Crystal record: Sc2Te2Se (Cc)

Sc2Te2Se was modelled from Sc2Se3 (R-3c) by replacing 66.7% of the Se by Te in an ordered pattern.

We optimised the atoms and lattice with plane-wave HSE06 in our DFT code, keeping the symmetry. We then ran G0W0@r2SCAN (VASP) on the result. For comparison we relaxed it with r2SCAN (our DFT code).

Computing times, on virtual CPUs of a shared AMD EPYC server
Method | k-points | One run
HSE06 (our DFT code) | 4×4×4 | 1.8 min on 4 CPUs
HSE06 (VASP) | 3×3×3 | not given
r2SCAN (our DFT code) | 4×4×4 | 1.7 min on 1 CPU
revTPSS (VASP) | 4×4×4 | not given
OFR2 (VASP) | 4×4×4 | not given
DD-RSH-CAM+SOC (our DFT code) | 3×3×3 | 5.9 min on 6 CPUs
G0W0@r2SCAN (VASP) | 3×3×3 | not given
evGW0@PBEsol (VASP) | 2×2×2 | not given
One run is the wall time to compute the 10-atom cell from scratch, at fixed geometry with those k-points, plus any analysis of its bands, orbitals and charges, which differs between methods. One run of DD-RSH-CAM+SOC (our DFT code) leaves out the run for its permittivity. Semilocal runs correct the energies, forces and stresses of HSE06 (VASP) for a coarse k-mesh, and a single run's time leaves them out.

The G0W0@r2SCAN k-mesh misses a band edge, which was reached by a step of 0.20 eV along the r2SCAN bands. Spin-orbit coupling is left out of the properties listed below, though the crystal holds Te.

The crystal is monoclinic (Cc). Its primitive cell in POSCAR format:
Sc2Te2Se
1.0
3.5473 1.9938 6.4496
-3.5473 1.9938 6.4496
0 -4.1615 6.504
Sc Te Se
4 4 2
Direct
0.6236 0.6811 0.6693
0.3336 0.3604 0.3326
0.8604 0.8336 0.8326
0.1811 0.1236 0.1693
0.0658 0.4209 0.7578
0.9209 0.5658 0.2578
0.7458 0.0752 0.4324
0.5752 0.2458 0.9324
0.247 0.9464 0.5579
0.4464 0.747 0.0579

Property | Method and value
Band gap (eV) | HSE06 gives 1.20, G0W0@r2SCAN gives 1.58, r2SCAN gives 0.78
Formation energy (eV/atom) | HSE06 gives −1.567, r2SCAN gives −1.566
Volume per atom (Å³) | HSE06 gives 28.24, r2SCAN gives 28.39
Harmonic-mean hole mass (m_e) | r2SCAN gives 0.25

In HSE06 the gap is indirect; the valence edge is mainly Te p. The self-consistent evGW0@PBEsol in the program VASP gives a band gap of 1.61 eV. PBEsol in our DFT code disagrees on the band gap, giving 0.30 eV. Local-orbital AM05 in the program SIESTA disagrees on the band gap, giving 0.38 eV.

At 0 K, PBEsol in our DFT code finds no imaginary vibration at the zone centre. Its HSE06 energy of mixing from Sc2Se3 and Sc2Te3 in the R-3c structure is +27 meV/atom.